Cubic Hf3ZrN from first principles

The starting structure is a calculated one from the Alexandria database (agm002539344).

We optimised the atoms and lattice with plane-wave r2SCAN in our DFT code, keeping the symmetry. For comparison we relaxed it with the hybrid HSE06 (our DFT code).

Computing times, on virtual CPUs of a shared AMD EPYC server
Method | k-points | One run
r2SCAN (our DFT code) | 9×9×9 | 34 s on 1 CPU
SCAN (GPAW) | 9×9×9 | not given
HSE06 (our DFT code) | 7×7×7 | 42 s on 4 CPUs
One run is the wall time to compute the 5-atom cell from scratch, at fixed geometry with those k-points, plus any analysis of its bands, orbitals and charges, which differs between methods.

The plasma energy is the unscreened one, from the bands' slopes on the Fermi surface, which was sampled on a fine grid of its own, and not on the k-mesh. It is not the plasmon's energy, which is shifted by transitions between bands. Among metals that have been measured, Drude fits to optical data mostly come within 10% of such values for simple and noble metals. They are up to about 40% lower for transition metals and their compounds, and lower still for strongly correlated ones. Spin-orbit coupling can matter with Hf: in tests on metals with 5d elements, it lowered the plasma energy by 5% typically and 17% at most. The resistivity is only the part that phonons cause in a perfect, ordered crystal, by the Boltzmann equation with harmonic phonons and no thermal expansion. ABINIT's is scaled to our DFT code's PBEsol plasma energy. In tests, half of 74 compounds measured 1.1 to 2 times r2SCAN's value, or 1.2 to 2.1 times PBEsol's, in part from their defects. A quarter measured more, carbides often several times as much, and a few about a third less than was computed. Spin-orbit coupling is left out, and can matter with Hf: in tests with Ta, W, Re, Ir and Pt, leaving it out put the resistivity 4 to 36% low. HSE06 tends to make a metal's bands too wide and its moments too large, so a GGA is often nearer to measurement.

The crystal is cubic, Pm-3m (No. 221), with a = 4.511 Å. Its sites are N 1b (1/2, 1/2, 1/2); Zr 1a (0, 0, 0); Hf 3c (0, 1/2, 1/2).

At 0 K, r2SCAN finds no imaginary vibration in a supercell of 135 atoms.

Formation energy (eV/atom): r2SCAN gives −0.768, HSE06 gives −0.709
Volume per atom (Å³): r2SCAN gives 18.36, HSE06 gives 18.40
Resistivity from phonons at 300 K (mean over directions), in μΩ cm: r2SCAN gives 29.0
Drude plasma energy (mean over directions), in eV: r2SCAN gives 4.25

It has no band gap in r2SCAN, and the states at the Fermi level are mainly Hf d and Zr d. It has none in HSE06 either.